Relaxed structures: Ir2RhPt

One point defect at a time was put into Ir2RhPt: Pt-on-Rh antisite; Rh-on-Ir antisite; Pt-on-Ir antisite. The perfect cell has 32 atoms. Its lattice was held, and the atoms relaxed.

Ir2RhPt (P4/mmm), relaxed in r2SCAN:
{"group": "P4/mmm", "cell": {"a": 3.856, "c": 3.854}, "sites": [["Ir", "2e", 0, 0.5, 0.5], ["Pt", "1c", 0.5, 0.5, 0], ["Rh", "1a", 0, 0, 0]]}

Ir2RhPt (P4/mmm), relaxed in PBEsol:
{"group": "P4/mmm", "cell": {"a": 3.838, "c": 3.839}, "sites": [["Ir", "2e", 0, 0.5, 0.5], ["Pt", "1c", 0.5, 0.5, 0], ["Rh", "1a", 0, 0, 0]]}

A neutral Pt-on-Rh antisite in Ir2RhPt (P4/mmm), 32-atom cell, relaxed in r2SCAN:
{"group": "I4/mmm", "cell": {"a": 10.907, "c": 7.708}, "sites": [["Ir", "16k", 0.1249, 0.3751, 0.25], ["Ir", "16m", 0.1258, 0.1258, 0.2512], ["Pt", "2a", 0, 0, 0], ["Pt", "8i", 0, 0.252, 0], ["Pt", "8j", 0, 0.2502, 0.5], ["Rh", "2b", 0, 0, 0.5], ["Rh", "4c", 0, 0.5, 0], ["Rh", "8h", 0.2498, 0.2498, 0.5]]}

A neutral Pt-on-Rh antisite in Ir2RhPt (P4/mmm), 32-atom cell, relaxed in PBEsol:
{"group": "I4/mmm", "cell": {"a": 10.855, "c": 7.677}, "sites": [["Ir", "16k", 0.1249, 0.3751, 0.25], ["Ir", "16m", 0.1257, 0.1257, 0.2512], ["Pt", "2a", 0, 0, 0], ["Pt", "8i", 0, 0.2519, 0], ["Pt", "8j", 0, 0.2502, 0.5], ["Rh", "2b", 0, 0, 0.5], ["Rh", "4c", 0, 0.5, 0], ["Rh", "8h", 0.2499, 0.2499, 0.5]]}

A neutral Rh-on-Ir antisite in Ir2RhPt (P4/mmm), 32-atom cell, relaxed in r2SCAN:
{"group": "Fmmm", "cell": {"a": 7.708, "b": 15.425, "c": 15.425}, "sites": [["Ir", "4a", 0, 0, 0], ["Ir", "8c", 0, 0.25, 0.25], ["Ir", "8h", 0, 0.2494, 0.5], ["Ir", "8i", 0, 0, 0.2504], ["Ir", "16m", 0, 0.1249, 0.1248], ["Ir", "16m", 0, 0.1254, 0.3747], ["Pt", "16k", 0.25, 0.125, 0.25], ["Pt", "16o", 0.2499, 0.1251, 0.5], ["Rh", "4b", 0, 0, 0.5], ["Rh", "16j", 0.25, 0.25, 0.1249], ["Rh", "16n", 0.25, 0, 0.3748]]}

A neutral Rh-on-Ir antisite in Ir2RhPt (P4/mmm), 32-atom cell, relaxed in PBEsol:
{"group": "Fmmm", "cell": {"a": 7.677, "b": 15.352, "c": 15.352}, "sites": [["Ir", "4a", 0, 0, 0], ["Ir", "8c", 0, 0.25, 0.25], ["Ir", "8h", 0, 0.2495, 0.5], ["Ir", "8i", 0, 0, 0.2503], ["Ir", "16m", 0, 0.1249, 0.1248], ["Ir", "16m", 0, 0.1253, 0.3748], ["Pt", "16k", 0.25, 0.125, 0.25], ["Pt", "16o", 0.2498, 0.1251, 0.5], ["Rh", "4b", 0, 0, 0.5], ["Rh", "16j", 0.25, 0.25, 0.1249], ["Rh", "16n", 0.25, 0, 0.3748]]}

A neutral Pt-on-Ir antisite in Ir2RhPt (P4/mmm), 32-atom cell, relaxed in r2SCAN:
{"group": "Fmmm", "cell": {"a": 7.708, "b": 15.425, "c": 15.425}, "sites": [["Ir", "4a", 0, 0, 0], ["Ir", "8c", 0, 0.25, 0.25], ["Ir", "8h", 0, 0.2493, 0.5], ["Ir", "8i", 0, 0, 0.2504], ["Ir", "16m", 0, 0.1248, 0.1249], ["Ir", "16m", 0, 0.1262, 0.3739], ["Pt", "4b", 0, 0, 0.5], ["Pt", "16k", 0.25, 0.1252, 0.25], ["Pt", "16o", 0.2487, 0.1261, 0], ["Rh", "16j", 0.25, 0.25, 0.1251], ["Rh", "16n", 0.2487, 0, 0.126]]}

A neutral Pt-on-Ir antisite in Ir2RhPt (P4/mmm), 32-atom cell, relaxed in PBEsol:
{"group": "Fmmm", "cell": {"a": 7.677, "b": 15.352, "c": 15.352}, "sites": [["Ir", "4a", 0, 0, 0], ["Ir", "8c", 0, 0.25, 0.25], ["Ir", "8h", 0, 0.2494, 0.5], ["Ir", "8i", 0, 0, 0.2503], ["Ir", "16m", 0, 0.1249, 0.1249], ["Ir", "16m", 0, 0.1261, 0.374], ["Pt", "4b", 0, 0, 0.5], ["Pt", "16k", 0.25, 0.1251, 0.25], ["Pt", "16o", 0.2488, 0.126, 0], ["Rh", "16j", 0.25, 0.25, 0.1251], ["Rh", "16n", 0.2487, 0, 0.126]]}
